Relaxed structures: LaGa6Al

In LaGa6Al, one Ga atom in 24 (next to 2 Al and 3 Ga) was replaced by Sn or Hg. All runs used one cell of 32 atoms, in which the atoms and the lattice relaxed.

LaGa6Al (P4/mmm), relaxed in HSE06:
{"group": "P4/mmm", "cell": {"a": 4.692, "c": 7.361}, "sites": [["Al", "1b", 0, 0, 0.5], ["Ga", "2h", 0.5, 0.5, 0.1663], ["Ga", "4i", 0, 0.5, 0.3231], ["La", "1a", 0, 0, 0]]}

Sn substituting for Ga (next to 2 Al and 3 Ga) in LaGa6Al (P4/mmm), 1 in 24, relaxed in r2SCAN:
32
Lattice="0 9.3031 0 -9.5393 0 0 -4.7697 4.6515 7.3365" pbc="T T T"
La -4.77 4.656 0.006
La -4.77 9.299 0.006
Ga -7.011 2.326 1.184
Ga -2.528 2.326 1.184
Ga -7.157 6.977 1.224
Ga -2.382 6.977 1.224
Sn -9.539 2.326 2.312
Ga -4.77 2.326 2.396
Ga -7.149 4.658 2.376
Ga -2.391 4.658 2.376
Ga -9.539 6.977 2.356
Ga -4.77 6.977 2.357
Ga -7.149 9.296 2.376
Ga -2.391 9.296 2.376
Al -9.539 4.709 3.727
Al -4.77 4.664 3.678
Al -9.539 9.246 3.727
Al -4.77 9.291 3.678
Ga -11.929 4.644 4.953
Ga -7.149 4.644 4.953
Ga -9.539 6.977 5.01
Ga -4.77 6.977 4.992
Ga -11.929 9.31 4.953
Ga -7.149 9.31 4.953
Ga -4.77 11.629 4.967
Ga -9.539 11.629 5.069
Ga -11.925 6.977 6.087
Ga -7.153 6.977 6.087
Ga -11.943 11.629 6.113
Ga -7.136 11.629 6.113
La -4.77 9.371 7.284
La -4.77 13.887 7.284

Sn substituting for Ga (next to 2 Al and 3 Ga) in LaGa6Al (P4/mmm), 1 in 24, relaxed in PBEsol:
32
Lattice="0 9.2649 0 -9.4588 0 0 -4.7294 4.6325 7.287" pbc="T T T"
La -4.729 4.633 0.007
La -4.729 9.264 0.007
Ga -6.949 2.316 1.165
Ga -2.51 2.316 1.165
Ga -7.097 6.949 1.22
Ga -2.361 6.949 1.22
Sn -9.459 2.316 2.287
Ga -7.094 4.634 2.349
Ga -2.364 4.634 2.349
Ga -9.459 6.949 2.336
Ga -4.729 6.949 2.328
Ga -7.094 9.263 2.349
Ga -2.364 9.263 2.349
Ga -4.729 2.316 2.376
Al -4.729 4.645 3.647
Al -4.729 9.252 3.647
Al -9.459 4.689 3.708
Al -9.459 9.209 3.708
Ga -11.831 4.621 4.931
Ga -7.086 4.621 4.931
Ga -11.831 9.276 4.931
Ga -7.086 9.276 4.931
Ga -4.729 11.581 4.943
Ga -9.459 6.949 4.991
Ga -4.729 6.949 4.962
Ga -9.459 11.581 5.046
Ga -11.832 6.949 6.038
Ga -7.086 6.949 6.038
Ga -11.845 11.581 6.077
Ga -7.073 11.581 6.077
La -4.729 9.335 7.24
La -4.729 13.827 7.24

Sn substituting for Ga (next to 2 Al and 3 Ga) in LaGa6Al (P4/mmm), 1 in 24, relaxed in HSE06:
32
Lattice="0 9.315 0 -9.6248 0 0 -4.8124 4.6575 7.3657" pbc="T T T"
La -4.812 4.66 0.007
La -4.812 9.312 0.007
Ga -7.079 2.329 1.189
Ga -2.545 2.329 1.189
Ga -7.222 6.986 1.229
Ga -2.403 6.986 1.229
Sn -9.625 2.329 2.318
Ga -4.812 2.329 2.401
Ga -7.212 4.662 2.387
Ga -2.413 4.662 2.387
Ga -9.625 6.986 2.364
Ga -4.812 6.986 2.361
Ga -7.212 9.311 2.387
Ga -2.413 9.311 2.387
Al -9.625 4.71 3.741
Al -4.812 4.67 3.693
Al -9.625 9.262 3.741
Al -4.812 9.303 3.693
Ga -12.036 4.651 4.97
Ga -7.214 4.651 4.97
Ga -9.625 6.986 5.036
Ga -4.812 6.986 5.017
Ga -12.036 9.321 4.97
Ga -7.214 9.321 4.97
Ga -4.812 11.644 4.989
Ga -9.625 11.644 5.09
Ga -12.033 6.986 6.111
Ga -7.216 6.986 6.111
Ga -12.052 11.644 6.137
Ga -7.198 11.644 6.137
La -4.812 9.389 7.315
La -4.812 13.899 7.315

Hg substituting for Ga (next to 2 Al and 3 Ga) in LaGa6Al (P4/mmm), 1 in 24, relaxed in r2SCAN:
32
Lattice="0 9.3221 0 -9.3656 0 0 -4.6828 4.661 7.3826" pbc="T T T"
La -4.683 4.664 0.007
La -4.683 9.319 0.007
Ga -6.944 2.331 1.187
Ga -2.422 2.331 1.187
Ga -7.035 6.992 1.233
Ga -2.33 6.992 1.233
Hg -9.366 2.331 2.344
Ga -4.683 2.331 2.41
Ga -7.026 4.663 2.39
Ga -2.339 4.663 2.39
Ga -9.366 6.992 2.396
Ga -4.683 6.992 2.389
Ga -7.026 9.32 2.39
Ga -2.339 9.32 2.39
Al -9.366 4.667 3.735
Al -4.683 4.671 3.703
Al -9.366 9.316 3.735
Al -4.683 9.312 3.703
Ga -11.71 4.657 4.992
Ga -7.021 4.657 4.992
Ga -9.366 6.992 5
Ga -4.683 6.992 5
Ga -11.71 9.327 4.992
Ga -7.021 9.327 4.992
Ga -4.683 11.653 4.985
Ga -9.366 11.653 5.058
Ga -11.701 6.992 6.139
Ga -7.031 6.992 6.139
Ga -11.709 11.653 6.168
Ga -7.022 11.653 6.168
La -4.683 9.356 7.333
La -4.683 13.949 7.333

Hg substituting for Ga (next to 2 Al and 3 Ga) in LaGa6Al (P4/mmm), 1 in 24, relaxed in PBEsol:
32
Lattice="0 9.2727 0 -9.302 0 0 -4.651 4.6364 7.3329" pbc="T T T"
La -4.651 4.636 0.009
La -4.651 9.273 0.009
Ga -6.901 2.318 1.176
Ga -2.401 2.318 1.176
Ga -6.987 6.955 1.225
Ga -2.315 6.955 1.225
Hg -9.302 2.318 2.325
Ga -4.651 2.318 2.384
Ga -6.98 4.636 2.362
Ga -2.322 4.636 2.362
Ga -9.302 6.955 2.372
Ga -4.651 6.955 2.36
Ga -6.98 9.273 2.362
Ga -2.322 9.273 2.362
Al -9.302 4.64 3.708
Al -4.651 4.646 3.675
Al -9.302 9.269 3.708
Al -4.651 9.263 3.675
Ga -11.63 4.631 4.969
Ga -6.974 4.631 4.969
Ga -9.302 6.955 4.978
Ga -4.651 6.955 4.975
Ga -11.63 9.279 4.969
Ga -6.974 9.279 4.969
Ga -9.302 11.591 5.036
Ga -4.651 11.591 4.962
Ga -11.625 6.955 6.095
Ga -6.979 6.955 6.095
Ga -11.63 11.591 6.129
Ga -6.974 11.591 6.129
La -4.651 9.311 7.288
La -4.651 13.871 7.288

Hg substituting for Ga (next to 2 Al and 3 Ga) in LaGa6Al (P4/mmm), 1 in 24, relaxed in HSE06:
32
Lattice="0 9.3689 0 -9.4012 0 0 -4.7006 4.6845 7.4181" pbc="T T T"
La -4.701 4.688 0.008
La -4.701 9.366 0.008
Ga -6.977 2.342 1.19
Ga -2.424 2.342 1.19
Ga -7.064 7.027 1.237
Ga -2.338 7.027 1.237
Hg -9.401 2.342 2.36
Ga -4.701 2.342 2.42
Ga -7.053 4.686 2.401
Ga -2.348 4.686 2.401
Ga -9.401 7.027 2.41
Ga -4.701 7.027 2.4
Ga -7.053 9.367 2.401
Ga -2.348 9.367 2.401
Al -4.701 4.694 3.721
Al -4.701 9.359 3.721
Al -9.401 4.687 3.755
Al -9.401 9.367 3.755
Ga -11.755 4.681 5.016
Ga -7.047 4.681 5.016
Ga -9.401 7.027 5.023
Ga -4.701 7.027 5.022
Ga -11.755 9.373 5.016
Ga -7.047 9.373 5.016
Ga -4.701 11.711 5.008
Ga -9.401 11.711 5.078
Ga -11.744 7.027 6.171
Ga -7.058 7.027 6.171
Ga -11.752 11.711 6.201
Ga -7.05 11.711 6.201
La -4.701 9.404 7.368
La -4.701 14.018 7.368
